Computed properties of Pb4ZnSnTe6 (P-3m1)

Pb4ZnSnTe6 was built from Pb4CdSnTe6 (P-3m1; itself made from PbTe by substitution) by replacing Cd by Zn.

How was it computed?
The geometry is from PBE (our DFT code, 420 eV cutoff) under symmetry constraints. Single-point runs followed with the hybrid PBE0 (VASP). Values from the machine-learned potential MACE-MPA-0 follow a separate relaxation.

Computing times, on virtual CPUs of a shared Intel Xeon (Granite Rapids) server
Method | k-points | One run
PBE (our DFT code) | 6×6×1 | 76 s on 1 CPU
r2SCAN+SOC (our DFT code) | 6×6×1 | 6.9 min on 2 CPUs
PBE0 (VASP) | 3×3×1 | not given
MACE-MPA-0 | n/a | under 1 s on 1 CPU
One run is the wall time to compute the 12-atom cell from scratch, at fixed geometry with those k-points, plus any analysis of its bands, orbitals and charges, which differs between methods.

A machine-learned potential finds that this structure, once disturbed, distorts and gains at least 37 meV per atom. The PBE0 k-mesh misses a band edge, which was reached by a step of 0.40 eV along the PBE bands. Spin-orbit coupling is left out of the properties listed below, though the crystal holds Pb and Te.

Where are the atoms?
{"space_group": "P-3m1 (No. 164)", "abc_angstrom": [4.525, 4.525, 22.311], "angles": [90, 90, 120], "sites": [["Zn", "1a", 0, 0, 0], ["Sn", "1b", 0, 0, 0.5], ["Te", "2d", 0.3333, 0.6667, 0.4179], ["Te", "2c", 0, 0, 0.2431], ["Te", "2d", 0.6667, 0.3333, 0.067], ["Pb", "2d", 0.6667, 0.3333, 0.3296], ["Pb", "2d", 0.3333, 0.6667, 0.1557]]}

Zn has 6 Te at 3.01 Å; Sn has 6 Te at 3.19 Å.

What does the calculation predict?
Method | Band gap (eV) | Formation energy (eV/atom) | Volume per atom (Å³) | Highest TO phonon at Γ (cm⁻¹)
PBE | 0.17 | −0.328 | 32.97 | 125
PBE0 | 1.12 | n/a | n/a | n/a
MACE-MPA-0 | n/a | −0.354 | 32.88 | 138

What is known of its stability?
At 0 K, PBE finds it unstable against strain.